Relaxed structures: SrCo2P2

The amount of Sb in SrCo2P2 was varied, by putting it in place of one P atom in cells of 25 and 10 atoms. In each cell the atoms and the lattice relaxed.

Sb substituting for P in SrCo2P2 (I4/mmm), 10% Sb, spin-polarized, relaxed in PBEsol (VASP):
{"group": "I4", "cell": {"a": 8.449, "c": 11.482}, "sites": [["Co", "4b", 0, 0.5, 0.25], ["Co", "8c", 0.0989, 0.1981, 0.7487], ["Co", "8c", 0.1036, 0.2088, 0.2436], ["P", "2a", 0, 0, 0.6493], ["P", "8c", 0.0991, 0.7012, 0.8473], ["P", "8c", 0.1019, 0.6987, 0.1514], ["Sb", "2a", 0, 0, 0.3728], ["Sr", "2a", 0, 0, 0.9996], ["Sr", "8c", 0.106, 0.6867, 0.5035]]}

Sb substituting for P in SrCo2P2 (I4/mmm), 25% Sb, spin-polarized, relaxed in PBEsol (VASP):
10
Lattice="0 5.4165 0 0 0 -5.4487 -5.8519 -2.7083 0" pbc="T T T"
Co -2.827 1.397 -4.035
Co -2.827 4.02 -4.035
P -1.757 0 -2.724
P -3.998 2.708 -2.724
Sr -0.112 2.708 -2.724
Co -2.827 1.397 -1.414
Co -2.827 4.02 -1.414
Sb -4.287 0 0
Sr -0.137 0 0
P -1.809 2.708 0
